Relaxed structures: Fe3Ga

In Fe3Ga, one Ga atom in 8 was replaced by Ag or Bi. All runs used one cell of 32 atoms, in which the atoms and the lattice relaxed.

Ag substituting for Ga in Fe3Ga (Pm-3m), 1 in 8, spin-polarized, relaxed in r2SCAN:
{"group": "Pm-3m", "cell": {"a": 7.317}, "sites": [["Ag", "1a", 0, 0, 0], ["Fe", "12i", 0, 0.2543, 0.2543], ["Fe", "12j", 0.2513, 0.2513, 0.5], ["Ga", "1b", 0.5, 0.5, 0.5], ["Ga", "3c", 0, 0.5, 0.5], ["Ga", "3d", 0, 0, 0.5]]}

Ag substituting for Ga in Fe3Ga (Pm-3m), 1 in 8, spin-polarized, relaxed in PBEsol:
{"group": "Pm-3m", "cell": {"a": 7.22}, "sites": [["Ag", "1a", 0, 0, 0], ["Fe", "12i", 0, 0.2542, 0.2542], ["Fe", "12j", 0.2509, 0.2509, 0.5], ["Ga", "1b", 0.5, 0.5, 0.5], ["Ga", "3c", 0, 0.5, 0.5], ["Ga", "3d", 0, 0, 0.5]]}

Ag substituting for Ga in Fe3Ga (Pm-3m), 1 in 8, spin-polarized, relaxed in r2SCAN+rVV10:
{"group": "Pm-3m", "cell": {"a": 7.29}, "sites": [["Ag", "1a", 0, 0, 0], ["Fe", "12i", 0, 0.2542, 0.2542], ["Fe", "12j", 0.2512, 0.2512, 0.5], ["Ga", "1b", 0.5, 0.5, 0.5], ["Ga", "3c", 0, 0.5, 0.5], ["Ga", "3d", 0, 0, 0.5]]}

Ag substituting for Ga in Fe3Ga (Pm-3m), 1 in 8, spin-polarized, relaxed in HSE06:
{"group": "Pm-3m", "cell": {"a": 7.488}, "sites": [["Ag", "1a", 0, 0, 0], ["Fe", "12i", 0, 0.2567, 0.2567], ["Fe", "12j", 0.2522, 0.2522, 0.5], ["Ga", "1b", 0.5, 0.5, 0.5], ["Ga", "3c", 0, 0.5, 0.5], ["Ga", "3d", 0, 0, 0.5]]}

Bi substituting for Ga in Fe3Ga (Pm-3m), 1 in 8, spin-polarized, relaxed in r2SCAN:
{"group": "Pm-3m", "cell": {"a": 7.365}, "sites": [["Bi", "1a", 0, 0, 0], ["Fe", "12i", 0, 0.2585, 0.2585], ["Fe", "12j", 0.2516, 0.2516, 0.5], ["Ga", "1b", 0.5, 0.5, 0.5], ["Ga", "3c", 0, 0.5, 0.5], ["Ga", "3d", 0, 0, 0.5]]}

Bi substituting for Ga in Fe3Ga (Pm-3m), 1 in 8, spin-polarized, relaxed in PBEsol:
{"group": "Pm-3m", "cell": {"a": 7.259}, "sites": [["Bi", "1a", 0, 0, 0], ["Fe", "12i", 0, 0.2579, 0.2579], ["Fe", "12j", 0.2515, 0.2515, 0.5], ["Ga", "1b", 0.5, 0.5, 0.5], ["Ga", "3c", 0, 0.5, 0.5], ["Ga", "3d", 0, 0, 0.5]]}

Bi substituting for Ga in Fe3Ga (Pm-3m), 1 in 8, spin-polarized, relaxed in r2SCAN+rVV10:
{"group": "Pm-3m", "cell": {"a": 7.336}, "sites": [["Bi", "1a", 0, 0, 0], ["Fe", "12i", 0, 0.2583, 0.2583], ["Fe", "12j", 0.2516, 0.2516, 0.5], ["Ga", "1b", 0.5, 0.5, 0.5], ["Ga", "3c", 0, 0.5, 0.5], ["Ga", "3d", 0, 0, 0.5]]}

Bi substituting for Ga in Fe3Ga (Pm-3m), 1 in 8, spin-polarized, relaxed in HSE06:
{"group": "Pm-3m", "cell": {"a": 7.514}, "sites": [["Bi", "1a", 0, 0, 0], ["Fe", "12i", 0, 0.2606, 0.2606], ["Fe", "12j", 0.2532, 0.2532, 0.5], ["Ga", "1b", 0.5, 0.5, 0.5], ["Ga", "3c", 0, 0.5, 0.5], ["Ga", "3d", 0, 0, 0.5]]}
